Computed properties of Ga2Al3P4As (Cm)

The starting structure is that of AlP (F-43m), with 1/5 of the P replaced by As and 2/5 of the Al replaced by Ga in one ordered arrangement.

Structure relaxed by PBEsol in the program VASP. Also run on that structure: the hybrid HSE06@PBE (GPAW). Relaxed separately: the machine-learned potential PET-MAD-S 1.6.

Computing times, on virtual CPUs of a shared server
Method | k-points | One run
PBEsol (VASP) | 7×7×7 | not given
r2SCAN (VASP) | 7×7×7 | not given
HSE06@PBE (GPAW) | 4×4×4 | 17 min on 2 CPUs
PET-MAD-S 1.6 | n/a | under 1 s on 1 CPU
One run is the wall time to compute the 10-atom cell from scratch, at fixed geometry with those k-points, plus any analysis of its bands, orbitals and charges, which differs between methods.

The formation energy's elemental references include orthorhombic P.

The crystal is monoclinic (Cm). Its primitive cell in POSCAR format:
Ga2Al3P4As
1.0
0 -3.8884 0
-6.446 1.9442 0.0005
-1.7574 -1.9442 -8.2922
Al P Ga As
3 4 2 1
Direct
0.7933 0.1951 0.6085
0.2043 0.8097 0.4011
0.6039 0.3987 0.191
0.247 0.2489 0.7548
0.6497 0.8513 0.5519
0.4502 0.048 0.1476
0.8533 0.6517 0.9452
0.998 0.9966 0.0007
0.4006 0.5999 0.7987
0.0497 0.45 0.3506

Band gap (eV): PBEsol gives 1.41, HSE06@PBE gives 2.21
Formation energy (eV/atom): PBEsol gives −0.472, PET-MAD-S 1.6 gives −0.622
Volume per atom (Å³): PBEsol gives 20.78, PET-MAD-S 1.6 gives 20.85
Bulk modulus (GPa): PBEsol gives 83, PET-MAD-S 1.6 gives 76

In PBEsol the gap is indirect; the valence edge is mainly P p and As p; the conduction edge is mainly P s, Ga p and Al p.

At 0 K, PBEsol finds no imaginary vibration at the zone centre.